Computed properties of HfZr3Si8 (Cm)

HfZr3Si8 was modelled from HfSi2 (Cmcm) by replacing 75% of the Hf by Zr in an ordered pattern.

The geometry is from r2SCAN (our DFT code, 500 eV cutoff) under symmetry constraints. Values from PBEsol (our DFT code) and the machine-learned potential PET-OMAD-S follow a separate relaxation.

Computing times, on virtual CPUs of a shared AMD EPYC server
Method | k-points | One run
r2SCAN (our DFT code) | 6×6×4 | 2.1 min on 1 CPU
PBEsol (our DFT code) | 6×6×4 | 68 s on 1 CPU
rSCAN (VASP) | 6×6×4 | not given
PET-OMAD-S | n/a | under 1 s on 1 CPU
One run is the wall time to compute the 12-atom cell from scratch, at fixed geometry with those k-points, plus any analysis of its bands, orbitals and charges, which differs between methods.

The density of states is a broadened average over interpolated bands, and can be 20% or more from the value at the Fermi level itself.

The crystal is monoclinic (Cm). Its primitive cell in extended XYZ format, in Å:
12
Lattice="-3.6804 -0.0002 3.6616 3.6804 0.0002 3.6616 1.8405 7.3949 0" pbc="T T T"
Si 3.68 6.613 4.577
Si 0 6.612 4.576
Si 1.838 0.756 2.746
Si -1.837 0.757 2.746
Si 1.837 3.705 0.92
Si 1.837 3.705 4.572
Si 0.01 3.713 2.746
Si 3.677 3.712 2.746
Zr 0.001 1.568 0.916
Zr 0.001 1.568 4.576
Zr 1.84 5.832 6.408
Hf 1.839 5.83 2.746

Formation energy (eV/atom): r2SCAN gives −0.638, PBEsol gives −0.739, PET-OMAD-S gives −0.739
Volume per atom (Å³): r2SCAN gives 16.61, PBEsol gives 16.20, PET-OMAD-S gives 16.20
Bulk modulus (GPa): r2SCAN gives 131, PBEsol gives 136, PET-OMAD-S gives 128
Density of states within 0.4 eV of E_F (states/eV per atom): r2SCAN gives 0.27, PBEsol gives 0.27
Shear modulus (GPa): r2SCAN gives 99, PBEsol gives 102, PET-OMAD-S gives 93

It has no band gap in r2SCAN, and the states at the Fermi level are mainly Zr d and Si p.

At 0 K, PBEsol finds no imaginary vibration at the zone centre.